Relaxed structures: Ir2Pt

In Ir2Pt, one Pt atom in 12 was replaced by Co, Ni or Zn. All runs used one cell of 36 atoms, in which the atoms and the lattice relaxed.

Ir2Pt (Cmcm), relaxed in r2SCAN:
{"group": "Cmcm", "cell": {"a": 3.864, "b": 11.663, "c": 3.876}, "sites": [["Ir", "4c", 0, 0.0876, 0.25], ["Ir", "4c", 0, 0.2512, 0.75], ["Pt", "4c", 0, 0.4157, 0.25]]}

Ir2Pt (Cmcm), relaxed in PBEsol:
{"group": "Cmcm", "cell": {"a": 3.849, "b": 11.61, "c": 3.859}, "sites": [["Ir", "4c", 0, 0.0872, 0.25], ["Ir", "4c", 0, 0.2511, 0.75], ["Pt", "4c", 0, 0.4157, 0.25]]}

Ir2Pt (Cmcm), relaxed in HSE06:
{"group": "Cmcm", "cell": {"a": 3.843, "b": 11.618, "c": 3.857}, "sites": [["Ir", "4c", 0, 0.088, 0.25], ["Ir", "4c", 0, 0.2512, 0.75], ["Pt", "4c", 0, 0.4154, 0.25]]}

Co substituting for Pt in Ir2Pt (Cmcm), 1 in 12, spin-polarized, relaxed in r2SCAN:
{"group": "Amm2", "cell": {"a": 7.732, "b": 11.568, "c": 11.638}, "sites": [["Co", "2a", 0, 0, 0.748], ["Ir", "2a", 0, 0, 0.081], ["Ir", "2a", 0, 0, 0.4219], ["Ir", "2b", 0.5, 0, 0.0833], ["Ir", "2b", 0.5, 0, 0.419], ["Ir", "4c", 0.2467, 0, 0.5875], ["Ir", "4c", 0.2502, 0, 0.2462], ["Ir", "4d", 0, 0.1629, 0.5851], ["Ir", "4d", 0, 0.1639, 0.9178], ["Ir", "4e", 0.5, 0.1663, 0.5821], ["Ir", "4e", 0.5, 0.1664, 0.9215], ["Ir", "8f", 0.2471, 0.1653, 0.746], ["Ir", "8f", 0.249, 0.1666, 0.0841], ["Pt", "2b", 0.5, 0, 0.7488], ["Pt", "4c", 0.2466, 0, 0.914], ["Pt", "4d", 0, 0.1668, 0.2486], ["Pt", "4e", 0.5, 0.1668, 0.2493], ["Pt", "8f", 0.2488, 0.1672, 0.4183]]}

Co substituting for Pt in Ir2Pt (Cmcm), 1 in 12, spin-polarized, relaxed in PBEsol:
{"group": "Amm2", "cell": {"a": 7.696, "b": 11.516, "c": 11.582}, "sites": [["Co", "2a", 0, 0, 0.7462], ["Ir", "2a", 0, 0, 0.0816], ["Ir", "2a", 0, 0, 0.4208], ["Ir", "2b", 0.5, 0, 0.0827], ["Ir", "2b", 0.5, 0, 0.4199], ["Ir", "4c", 0.2463, 0, 0.5874], ["Ir", "4c", 0.2505, 0, 0.2464], ["Ir", "4d", 0, 0.1638, 0.5847], ["Ir", "4d", 0, 0.1646, 0.9181], ["Ir", "4e", 0.5, 0.1661, 0.5824], ["Ir", "4e", 0.5, 0.1662, 0.9209], ["Ir", "8f", 0.2464, 0.1647, 0.7465], ["Ir", "8f", 0.2495, 0.1667, 0.0842], ["Pt", "2b", 0.5, 0, 0.7491], ["Pt", "4c", 0.2461, 0, 0.9145], ["Pt", "4d", 0, 0.1667, 0.2488], ["Pt", "4e", 0.5, 0.1674, 0.2492], ["Pt", "8f", 0.2494, 0.167, 0.4181]]}

Co substituting for Pt in Ir2Pt (Cmcm), 1 in 12, spin-polarized, relaxed in HSE06:
{"group": "Amm2", "cell": {"a": 7.702, "b": 11.515, "c": 11.604}, "sites": [["Co", "2a", 0, 0, 0.7507], ["Ir", "2a", 0, 0, 0.0794], ["Ir", "2a", 0, 0, 0.4253], ["Ir", "2b", 0.5, 0, 0.0842], ["Ir", "2b", 0.5, 0, 0.4171], ["Ir", "4c", 0.2487, 0, 0.587], ["Ir", "4c", 0.2503, 0, 0.2457], ["Ir", "4d", 0, 0.1618, 0.5854], ["Ir", "4d", 0, 0.1627, 0.9176], ["Ir", "4e", 0.5, 0.1671, 0.9222], ["Ir", "4e", 0.5, 0.1673, 0.5816], ["Ir", "8f", 0.248, 0.1666, 0.0843], ["Ir", "8f", 0.2489, 0.1665, 0.7455], ["Pt", "2b", 0.5, 0, 0.7473], ["Pt", "4c", 0.2489, 0, 0.9141], ["Pt", "4d", 0, 0.167, 0.248], ["Pt", "4e", 0.5, 0.1657, 0.2494], ["Pt", "8f", 0.2478, 0.1675, 0.4186]]}

Ni substituting for Pt in Ir2Pt (Cmcm), 1 in 12, relaxed in r2SCAN:
{"group": "Amm2", "cell": {"a": 7.728, "b": 11.561, "c": 11.637}, "sites": [["Ir", "2a", 0, 0, 0.0812], ["Ir", "2a", 0, 0, 0.4215], ["Ir", "2b", 0.5, 0, 0.0825], ["Ir", "2b", 0.5, 0, 0.4207], ["Ir", "4c", 0.2471, 0, 0.5869], ["Ir", "4c", 0.2517, 0, 0.2462], ["Ir", "4d", 0, 0.1638, 0.5843], ["Ir", "4d", 0, 0.1652, 0.9189], ["Ir", "4e", 0.5, 0.1662, 0.9214], ["Ir", "4e", 0.5, 0.1665, 0.5821], ["Ir", "8f", 0.2468, 0.1648, 0.7461], ["Ir", "8f", 0.2495, 0.1666, 0.0843], ["Ni", "2a", 0, 0, 0.7476], ["Pt", "2b", 0.5, 0, 0.7489], ["Pt", "4c", 0.2464, 0, 0.9145], ["Pt", "4d", 0, 0.1667, 0.2487], ["Pt", "4e", 0.5, 0.1678, 0.2493], ["Pt", "8f", 0.2492, 0.1671, 0.418]]}

Ni substituting for Pt in Ir2Pt (Cmcm), 1 in 12, relaxed in PBEsol:
{"group": "Amm2", "cell": {"a": 7.694, "b": 11.517, "c": 11.585}, "sites": [["Ir", "2a", 0, 0, 0.0814], ["Ir", "2a", 0, 0, 0.421], ["Ir", "2b", 0.5, 0, 0.0823], ["Ir", "2b", 0.5, 0, 0.4206], ["Ir", "4c", 0.247, 0, 0.5867], ["Ir", "4c", 0.2517, 0, 0.2465], ["Ir", "4d", 0, 0.1642, 0.5842], ["Ir", "4d", 0, 0.1654, 0.9187], ["Ir", "4e", 0.5, 0.1662, 0.9208], ["Ir", "4e", 0.5, 0.1664, 0.5823], ["Ir", "8f", 0.247, 0.165, 0.7465], ["Ir", "8f", 0.2496, 0.1666, 0.0842], ["Ni", "2a", 0, 0, 0.7476], ["Pt", "2b", 0.5, 0, 0.7489], ["Pt", "4c", 0.2465, 0, 0.9146], ["Pt", "4d", 0, 0.1666, 0.2488], ["Pt", "4e", 0.5, 0.1678, 0.2492], ["Pt", "8f", 0.2494, 0.167, 0.4179]]}

Ni substituting for Pt in Ir2Pt (Cmcm), 1 in 12, relaxed in HSE06:
{"group": "Amm2", "cell": {"a": 7.694, "b": 11.492, "c": 11.598}, "sites": [["Ir", "2a", 0, 0, 0.0808], ["Ir", "2a", 0, 0, 0.4228], ["Ir", "2b", 0.5, 0, 0.0835], ["Ir", "2b", 0.5, 0, 0.4194], ["Ir", "4c", 0.2488, 0, 0.5861], ["Ir", "4c", 0.2521, 0, 0.2459], ["Ir", "4d", 0, 0.1631, 0.5842], ["Ir", "4d", 0, 0.1643, 0.9191], ["Ir", "4e", 0.5, 0.1665, 0.9223], ["Ir", "4e", 0.5, 0.1668, 0.5817], ["Ir", "8f", 0.2464, 0.1643, 0.7455], ["Ir", "8f", 0.2489, 0.1666, 0.0845], ["Ni", "2a", 0, 0, 0.7492], ["Pt", "2b", 0.5, 0, 0.7478], ["Pt", "4c", 0.2483, 0, 0.9153], ["Pt", "4d", 0, 0.1669, 0.2481], ["Pt", "4e", 0.5, 0.1682, 0.2493], ["Pt", "8f", 0.2487, 0.1673, 0.4181]]}

Zn substituting for Pt in Ir2Pt (Cmcm), 1 in 12, relaxed in r2SCAN:
{"group": "Amm2", "cell": {"a": 7.738, "b": 11.582, "c": 11.654}, "sites": [["Ir", "2a", 0, 0, 0.0809], ["Ir", "2a", 0, 0, 0.4225], ["Ir", "2b", 0.5, 0, 0.0834], ["Ir", "2b", 0.5, 0, 0.4188], ["Ir", "4c", 0.2482, 0, 0.5862], ["Ir", "4c", 0.2512, 0, 0.2464], ["Ir", "4d", 0, 0.1629, 0.5846], ["Ir", "4d", 0, 0.1651, 0.919], ["Ir", "4e", 0.5, 0.1664, 0.9214], ["Ir", "4e", 0.5, 0.1669, 0.5816], ["Ir", "8f", 0.249, 0.1664, 0.0841], ["Ir", "8f", 0.2499, 0.1668, 0.7457], ["Pt", "2b", 0.5, 0, 0.748], ["Pt", "4c", 0.2477, 0, 0.914], ["Pt", "4d", 0, 0.1668, 0.2484], ["Pt", "4e", 0.5, 0.166, 0.2493], ["Pt", "8f", 0.2485, 0.1675, 0.4183], ["Zn", "2a", 0, 0, 0.7523]]}

Zn substituting for Pt in Ir2Pt (Cmcm), 1 in 12, relaxed in PBEsol:
{"group": "Amm2", "cell": {"a": 7.703, "b": 11.538, "c": 11.602}, "sites": [["Ir", "2a", 0, 0, 0.0813], ["Ir", "2a", 0, 0, 0.4217], ["Ir", "2b", 0.5, 0, 0.0832], ["Ir", "2b", 0.5, 0, 0.4191], ["Ir", "4c", 0.2482, 0, 0.5859], ["Ir", "4c", 0.2513, 0, 0.2466], ["Ir", "4d", 0, 0.1636, 0.5843], ["Ir", "4d", 0, 0.1656, 0.9191], ["Ir", "4e", 0.5, 0.1662, 0.9208], ["Ir", "4e", 0.5, 0.1668, 0.5818], ["Ir", "8f", 0.2492, 0.1664, 0.0839], ["Ir", "8f", 0.2499, 0.1669, 0.7462], ["Pt", "2b", 0.5, 0, 0.7482], ["Pt", "4c", 0.2477, 0, 0.9143], ["Pt", "4d", 0, 0.1668, 0.2486], ["Pt", "4e", 0.5, 0.1662, 0.2492], ["Pt", "8f", 0.2488, 0.1673, 0.4182], ["Zn", "2a", 0, 0, 0.7519]]}

Zn substituting for Pt in Ir2Pt (Cmcm), 1 in 12, relaxed in HSE06:
{"group": "Amm2", "cell": {"a": 7.702, "b": 11.524, "c": 11.612}, "sites": [["Ir", "2a", 0, 0, 0.0795], ["Ir", "2a", 0, 0, 0.4259], ["Ir", "2b", 0.5, 0, 0.084], ["Ir", "2b", 0.5, 0, 0.4172], ["Ir", "4c", 0.2495, 0, 0.5864], ["Ir", "4c", 0.2514, 0, 0.2459], ["Ir", "4d", 0, 0.1616, 0.5855], ["Ir", "4d", 0, 0.1631, 0.9181], ["Ir", "4e", 0.5, 0.1671, 0.9223], ["Ir", "4e", 0.5, 0.1678, 0.5814], ["Ir", "8f", 0.2477, 0.1665, 0.0841], ["Ir", "8f", 0.2503, 0.1672, 0.7454], ["Pt", "2b", 0.5, 0, 0.7467], ["Pt", "4c", 0.2496, 0, 0.9141], ["Pt", "4d", 0, 0.1669, 0.2478], ["Pt", "4e", 0.5, 0.1655, 0.2493], ["Pt", "8f", 0.2476, 0.1676, 0.4186], ["Zn", "2a", 0, 0, 0.7525]]}
